Relaxed structures: Cs2SrZn2Se3S

In Cs2SrZn2Se3S, every Sr atom was replaced by Ca, Ba or Pb. Each began in the structure of Cs2SrZn2Se3S, and the atoms and the lattice relaxed within its symmetry.

Cs2SrZn2Se3S (Cm), relaxed in HSE06:
{"group": "Cm", "cell": {"a": 16.377, "b": 4.26, "c": 8.56, "beta": 110.44}, "sites": [["Cs", "2a", 0.1281, 0, 0.5503], ["Cs", "2a", 0.3661, 0.5, 0.4495], ["S", "2a", 0.2066, 0, 0.1345], ["Se", "2a", 0.0274, 0.5, 0.77], ["Se", "2a", 0.2951, 0.5, 0.8505], ["Se", "2a", 0.4723, 0, 0.2367], ["Sr", "2a", 0.0039, 0, 0.006], ["Zn", "2a", 0.1736, 0.5, 0.9705], ["Zn", "2a", 0.3269, 0, 0.0321]]}

Cs2SrZn2Se3S (Cm), relaxed in r2SCAN+rVV10:
{"group": "Cm", "cell": {"a": 16.111, "b": 4.205, "c": 8.397, "beta": 109.71}, "sites": [["Cs", "2a", 0.1319, 0, 0.5432], ["Cs", "2a", 0.3637, 0.5, 0.4535], ["S", "2a", 0.2056, 0, 0.1389], ["Se", "2a", 0.0278, 0.5, 0.7644], ["Se", "2a", 0.2957, 0.5, 0.8491], ["Se", "2a", 0.472, 0, 0.2411], ["Sr", "2a", 0.0035, 0, 0.0052], ["Zn", "2a", 0.1727, 0.5, 0.971], ["Zn", "2a", 0.3273, 0, 0.0336]]}

Cs2CaZn2Se3S (Cm), relaxed in r2SCAN+rVV10:
{"group": "Cm", "cell": {"a": 15.66, "b": 4.135, "c": 8.281, "beta": 108.33}, "sites": [["Ca", "2a", 0.0029, 0, 0.0034], ["Cs", "2a", 0.1325, 0, 0.5419], ["Cs", "2a", 0.3643, 0.5, 0.453], ["S", "2a", 0.2026, 0, 0.1436], ["Se", "2a", 0.0239, 0.5, 0.7725], ["Se", "2a", 0.2982, 0.5, 0.8469], ["Se", "2a", 0.4764, 0, 0.2317], ["Zn", "2a", 0.1712, 0.5, 0.9757], ["Zn", "2a", 0.3281, 0, 0.0313]]}

Cs2BaZn2Se3S (Cm), relaxed in PBEsol:
{"group": "Cm", "cell": {"a": 16.657, "b": 4.254, "c": 8.756, "beta": 113.72}, "sites": [["Ba", "2a", 0.0059, 0, 0.0106], ["Cs", "2a", 0.1254, 0, 0.5658], ["Cs", "2a", 0.3657, 0.5, 0.4363], ["S", "2a", 0.2109, 0, 0.1244], ["Se", "2a", 0.0251, 0.5, 0.7587], ["Se", "2a", 0.292, 0.5, 0.8555], ["Se", "2a", 0.4733, 0, 0.2509], ["Zn", "2a", 0.1733, 0.5, 0.9622], ["Zn", "2a", 0.3284, 0, 0.0358]]}

Cs2BaZn2Se3S (Cm), relaxed in r2SCAN:
{"group": "Cm", "cell": {"a": 16.879, "b": 4.319, "c": 8.864, "beta": 113.4}, "sites": [["Ba", "2a", 0.0054, 0, 0.0095], ["Cs", "2a", 0.1263, 0, 0.5614], ["Cs", "2a", 0.3654, 0.5, 0.4402], ["S", "2a", 0.2106, 0, 0.1233], ["Se", "2a", 0.0277, 0.5, 0.7619], ["Se", "2a", 0.2921, 0.5, 0.8581], ["Se", "2a", 0.4711, 0, 0.2468], ["Zn", "2a", 0.1739, 0.5, 0.9618], ["Zn", "2a", 0.3275, 0, 0.037]]}

Cs2BaZn2Se3S (Cm), relaxed in r2SCAN+rVV10:
{"group": "Cm", "cell": {"a": 16.693, "b": 4.272, "c": 8.599, "beta": 111.95}, "sites": [["Ba", "2a", 0.4951, 0.5, 0.9913], ["Cs", "2a", 0.1364, 0, 0.5492], ["Cs", "2a", 0.3705, 0.5, 0.4507], ["S", "2a", 0.2906, 0.5, 0.8693], ["Se", "2a", 0.0319, 0.5, 0.7494], ["Se", "2a", 0.2071, 0, 0.1476], ["Se", "2a", 0.4694, 0, 0.2429], ["Zn", "2a", 0.1732, 0.5, 0.9639], ["Zn", "2a", 0.3258, 0, 0.0357]]}

Cs2PbZn2Se3S (Cm), relaxed in PBEsol (doubtful: two programs disagree under PBEsol):
{"group": "Cm", "cell": {"a": 16.051, "b": 4.164, "c": 8.295, "beta": 109.98}, "sites": [["Cs", "2a", 0.1313, 0, 0.5391], ["Cs", "2a", 0.3648, 0.5, 0.4552], ["Pb", "2a", 0.0009, 0, 0.0022], ["S", "2a", 0.2062, 0, 0.1417], ["Se", "2a", 0.0281, 0.5, 0.7617], ["Se", "2a", 0.2968, 0.5, 0.8466], ["Se", "2a", 0.472, 0, 0.2446], ["Zn", "2a", 0.1729, 0.5, 0.9765], ["Zn", "2a", 0.3269, 0, 0.0323]]}

Cs2PbZn2Se3S (Cm), relaxed in r2SCAN (doubtful: two programs disagree under PBEsol):
{"group": "Cm", "cell": {"a": 16.284, "b": 4.215, "c": 8.435, "beta": 109.92}, "sites": [["Cs", "2a", 0.1313, 0, 0.5365], ["Cs", "2a", 0.3651, 0.5, 0.4577], ["Pb", "2a", 0.0002, 0, 0.0015], ["S", "2a", 0.2066, 0, 0.1388], ["Se", "2a", 0.0298, 0.5, 0.7665], ["Se", "2a", 0.2967, 0.5, 0.8499], ["Se", "2a", 0.4705, 0, 0.24], ["Zn", "2a", 0.1732, 0.5, 0.9762], ["Zn", "2a", 0.3266, 0, 0.0329]]}

Cs2PbZn2Se3S (Cm), relaxed in r2SCAN+rVV10:
{"group": "Cm", "cell": {"a": 16.121, "b": 4.177, "c": 8.329, "beta": 109.68}, "sites": [["Cs", "2a", 0.1331, 0, 0.5338], ["Cs", "2a", 0.364, 0.5, 0.4591], ["Pb", "2a", 0.0004, 0, 0.0013], ["S", "2a", 0.206, 0, 0.1424], ["Se", "2a", 0.0295, 0.5, 0.7626], ["Se", "2a", 0.2966, 0.5, 0.8478], ["Se", "2a", 0.4709, 0, 0.243], ["Zn", "2a", 0.1727, 0.5, 0.9768], ["Zn", "2a", 0.3267, 0, 0.0332]]}

Cs2CaZn2Se3S (Cm), held on the lattice of Cs2SrZn2Se3S, relaxed in HSE06:
{"group": "Cm", "cell": {"a": 16.378, "b": 4.26, "c": 8.56, "beta": 110.43}, "sites": [["Ca", "2a", 0.0031, 0, 0.0045], ["Cs", "2a", 0.1263, 0, 0.5536], ["Cs", "2a", 0.3676, 0.5, 0.4462], ["S", "2a", 0.2066, 0, 0.135], ["Se", "2a", 0.0244, 0.5, 0.7826], ["Se", "2a", 0.2954, 0.5, 0.8504], ["Se", "2a", 0.476, 0, 0.224], ["Zn", "2a", 0.1731, 0.5, 0.9748], ["Zn", "2a", 0.3275, 0, 0.0289]]}

Cs2CaZn2Se3S (Cm), held on the lattice of Cs2SrZn2Se3S, relaxed in PBEsol:
{"group": "Cm", "cell": {"a": 16.067, "b": 4.185, "c": 8.388, "beta": 110.27}, "sites": [["Ca", "2a", 0.0037, 0, 0.0052], ["Cs", "2a", 0.1271, 0, 0.5547], ["Cs", "2a", 0.3669, 0.5, 0.4444], ["S", "2a", 0.2059, 0, 0.1375], ["Se", "2a", 0.0225, 0.5, 0.7774], ["Se", "2a", 0.296, 0.5, 0.8479], ["Se", "2a", 0.4774, 0, 0.2292], ["Zn", "2a", 0.1723, 0.5, 0.9742], ["Zn", "2a", 0.3282, 0, 0.0294]]}

Cs2CaZn2Se3S (Cm), held on the lattice of Cs2SrZn2Se3S, relaxed in r2SCAN:
{"group": "Cm", "cell": {"a": 16.271, "b": 4.243, "c": 8.521, "beta": 110.15}, "sites": [["Ca", "2a", 0.0032, 0, 0.0044], ["Cs", "2a", 0.1278, 0, 0.5514], ["Cs", "2a", 0.3667, 0.5, 0.4471], ["S", "2a", 0.2056, 0, 0.1349], ["Se", "2a", 0.0244, 0.5, 0.7811], ["Se", "2a", 0.2962, 0.5, 0.8518], ["Se", "2a", 0.4759, 0, 0.2251], ["Zn", "2a", 0.1725, 0.5, 0.974], ["Zn", "2a", 0.3278, 0, 0.0303]]}

Cs2CaZn2Se3S (Cm), held on the lattice of Cs2SrZn2Se3S, relaxed in r2SCAN+rVV10:
{"group": "Cm", "cell": {"a": 16.11, "b": 4.205, "c": 8.397, "beta": 109.72}, "sites": [["Ca", "2a", 0.0031, 0, 0.004], ["Cs", "2a", 0.1294, 0, 0.5472], ["Cs", "2a", 0.3661, 0.5, 0.4499], ["S", "2a", 0.2048, 0, 0.1389], ["Se", "2a", 0.0243, 0.5, 0.7773], ["Se", "2a", 0.2965, 0.5, 0.8494], ["Se", "2a", 0.4759, 0, 0.2279], ["Zn", "2a", 0.1721, 0.5, 0.9748], ["Zn", "2a", 0.3277, 0, 0.0306]]}
